Crystal record: LaCoZn3 (Pm-3m)

LaCoZn3 was derived from BaCoZn3 (Pm-3m) by replacing Ba by La.

PBEsol: plane-wave DFT (VASP), gave the structure
SevenNet-l3i5: machine-learned potential, relaxed for itself
r2SCAN: meta-GGA DFT (VASP), relaxed for itself

Computing times, on virtual CPUs of a shared Intel Xeon server
Method | k-points | One run
PBEsol (VASP) | 8×8×8 | 2.4 min on 2 CPUs
r2SCAN (VASP) | 8×8×8 | 2.1 min on 12 CPUs
SevenNet-l3i5 | n/a | under 1 s on 1 CPU
One run is the wall time to compute the 5-atom cell from scratch, at fixed geometry with those k-points, plus any analysis of its bands, orbitals and charges, which differs between methods.

A machine-learned potential finds that this structure, once disturbed, distorts and gains at least 71 meV per atom. The density of states is a broadened average over interpolated bands, and can be 20% or more from the value at the Fermi level itself. The spins were started parallel, and another order may lie lower.

The crystal is cubic (Pm-3m). Its primitive cell in JSON:
{"lattice_angstrom": [[4.548, 0.0, 0.0], [0.0, 4.548, 0.0], [0.0, 0.0, 4.548]], "species": ["Co", "Zn", "Zn", "Zn", "La"], "fractional": [[0.5, 0.5, 0.5], [0.0, 0.5, 0.5], [0.5, 0.0, 0.5], [0.5, 0.5, 0.0], [0.0, 0.0, 0.0]]}

Property | Method and value
Formation energy (eV/atom) | PBEsol gives −0.145, SevenNet-l3i5 gives −0.124
Spin moment per atom (μB) | PBEsol gives 0.02, r2SCAN gives 0.21
Volume per atom (Å³) | PBEsol gives 18.81, SevenNet-l3i5 gives 19.27
Bulk modulus (GPa) | SevenNet-l3i5 gives 82
Density of states at E_F (states/eV per atom) | PBEsol gives 0.78, r2SCAN gives 0.64

It has no band gap in PBEsol.

At 0 K, SevenNet-l3i5 finds it unstable, with imaginary vibration at the zone centre (down to 65i cm⁻¹).